PtSn3S5Se3 (Pm)

PtSn3S5Se3 was modelled from TiSn3S5Se3 (Pm; itself made from SnS2 by substitution) by replacing Ti by Pt.

How was it computed?
The geometry is from PBE+D3(BJ) (VASP, 500 eV cutoff) under symmetry constraints. Single-point runs followed with the hybrid r2SCANh (VASP). Values from the machine-learned potential MACE-MPA-0+D3(BJ) follow a separate relaxation.

Computing times, on virtual CPUs of a shared server
Method | k-points | One run
PBE+D3(BJ) (VASP) | 4×7×2 | 4.4 min on 1 CPU
r2SCAN (VASP) | 4×7×2 | 5.9 min on 1 CPU
r2SCANh (VASP) | 2×4×1 | 9.6 min on 2 CPUs
MACE-MPA-0+D3(BJ) | n/a | under 1 s on 1 CPU
One run is the wall time to compute the 12-atom cell from scratch, at fixed geometry with those k-points, plus any analysis of its bands, orbitals and charges, which differs between methods.

Spin-orbit coupling is left out of the properties listed below, though the crystal holds Pt. The formation energy's elemental references include the S8 molecule. In PBE+D3(BJ), the valence edge lies off the points of symmetry and was only roughly located, which at times puts the hole mass 10% or more off.

Where are the atoms?
The crystal is monoclinic (Pm). Its primitive cell in extended XYZ format, in Å:
12
Lattice="6.4069 0 0.0092 0 3.7046 0 0.0085 0 11.2696" pbc="T T T"
S 1.092 1.852 1.48
S 5.481 1.852 4.357
S 0.927 1.852 6.852
S 5.361 1.852 9.85
S 1.994 0 4.205
Pt 0.012 0 5.598
Se 4.264 0 1.676
Se 4.399 0 7.115
Se 2.149 0 9.635
Sn 0.008 0 0.038
Sn 3.212 1.852 0.014
Sn 3.178 1.852 5.574

What is known of its stability?
At 0 K, MACE-MPA-0+D3(BJ) finds no imaginary vibration in a supercell of 48 atoms.

What does the calculation predict?
Property | Method and value
Band gap (eV) | PBE+D3(BJ) gives 0.43, r2SCANh gives 1.18
Formation energy (eV/atom) | PBE+D3(BJ) gives −0.449, MACE-MPA-0+D3(BJ) gives −0.462
Volume per atom (Å³) | PBE+D3(BJ) gives 22.29, MACE-MPA-0+D3(BJ) gives 22.49
Bulk modulus (GPa) | MACE-MPA-0+D3(BJ) gives 41
Harmonic-mean electron mass (m_e) | PBE+D3(BJ) gives 0.567
Harmonic-mean hole mass (m_e) | PBE+D3(BJ) gives 0.57

In PBE+D3(BJ) the gap is indirect; the valence edge is mainly S p and Se p.